Relaxed structures: C5FeO5

In C5FeO5, every O atom was replaced by S or Se. Each began in the structure of C5FeO5, and the atoms and the lattice relaxed within its symmetry.

C5FeO5 (C2/c), relaxed in LDA+U (SIESTA):
{"group": "C2/c", "cell": {"a": 10.862, "b": 6.367, "c": 8.68, "beta": 108.42}, "sites": [["C", "4e", 0, 0.1111, 0.25], ["C", "8f", 0.0888, 0.3125, 0.9223], ["C", "8f", 0.136, 0.1626, 0.6767], ["Fe", "4e", 0, 0.1666, 0.75], ["O", "4e", 0, 0.2942, 0.25], ["O", "8f", 0.1463, 0.4101, 0.0361], ["O", "8f", 0.2238, 0.1572, 0.6274]]}

C5FeS5 (C2/c), unstable to distortion according to a learned potential, relaxed in LDA+U (SIESTA):
{"group": "C2/c", "cell": {"a": 12.095, "b": 7.068, "c": 10.451, "beta": 114.24}, "sites": [["C", "4e", 0, 0.0841, 0.75], ["C", "8f", 0.0836, 0.2915, 0.4046], ["C", "8f", 0.1083, 0.1474, 0.1757], ["Fe", "4e", 0, 0.1646, 0.25], ["S", "4e", 0, 0.3056, 0.75], ["S", "8f", 0.1482, 0.3984, 0.5476], ["S", "8f", 0.1936, 0.119, 0.0985]]}

C5FeSe5 (C2/c), relaxed in LDA+U (SIESTA):
{"group": "C2/c", "cell": {"a": 12.453, "b": 7.283, "c": 11.084, "beta": 116.04}, "sites": [["C", "4e", 0, 0.0684, 0.75], ["C", "8f", 0.0818, 0.2946, 0.3993], ["C", "8f", 0.1013, 0.1487, 0.177], ["Fe", "4e", 0, 0.1727, 0.25], ["Se", "4e", 0, 0.3034, 0.75], ["Se", "8f", 0.1499, 0.4001, 0.5528], ["Se", "8f", 0.1833, 0.1051, 0.0909]]}
